Magnetic moments of NdCoIn3 (Pnma)

The starting structure is that of SmNiAl3 (Pnma), with Sm replaced by Nd, Ni replaced by Co, and Al replaced by In.

Method
VASP relaxed the atoms and the lattice in PBE, with PBE PAW potentials (Co, In_d, Nd_3), a 520 eV cutoff, Gaussian smearing of 0.1 eV and 3×6×2 k-points along the computed cell's own vectors. The spins are collinear and spin–orbit coupling is left out, so no moment has an orbital part. An atom's moment is the part within a sphere round it, so the atoms' moments needn't add up to the cell's.

Computing times, on virtual CPUs of a shared server
Method | k-points | Work | Runs | Total CPU time
PBE (VASP) | 3×6×2 | 1 cell of 20 atoms, relaxed | 7 | 6.9 h
A total includes any relaxation, mostly from another method's geometry, and further runs for band edges, spin states, other properties or references, whose cells and meshes can differ.

The 4f electrons of Nd are frozen in the core, as in Nd³⁺, so no computed moment includes theirs. By Hund's rules the free ion has 3.27 μB, from spin and orbit together, and a crystal's field can lower that. The PBE formation energy is against the pure elements, each relaxed by the same method, and has no fitted corrections. In a test on known compounds, such values lay typically 0.05 eV per atom from measured enthalpies, and over 0.18 in one case of ten. It doesn't show whether the crystal is stable against other compounds.

Structure
The crystal is orthorhombic, Pnma (No. 62), with a = 9.010 Å, b = 4.407 Å, c = 11.462 Å. These and the sites are of the conventional cell, and the computed one has 20 atoms.

Element | Site | Position | Spin moment in PBE, without the 4f electrons of Nd (μB)
Co | 4c | 0.1119, 1/4, 0.3550 | 0.00
In | 4c | 0.1422, 3/4, 0.2136 | 0.00
In | 4c | 0.0549, 1/4, 0.5817 | 0.00
In | 4c | 0.3881, 1/4, 0.2908 | 0.00
Nd | 4c | 0.1978, 1/4, 0.0045 | 0.00

Results
Property | Method and value
Net spin moment of the 20-atom cell, without the 4f electrons of Nd | PBE gives 0.00 μB
Formation energy | PBE gives −0.270 eV/atom
Volume | PBE gives 22.75 Å³ per atom

In PBE the state given has no atom with a moment of 0.1 μB or more, and no gap or one of under 0.1 eV. Its spins started with sizes of 2.5 μB on Co. The crystal was first relaxed from a start with parallel spins, and two other patterns of signs were then tried at that geometry. Both ended with much the same moments as the first. An order that wasn't tried may lie lower. The relaxation kept the symmetry of the atoms and their starting spins. Any distortions of under 0.02 Å were then averaged out.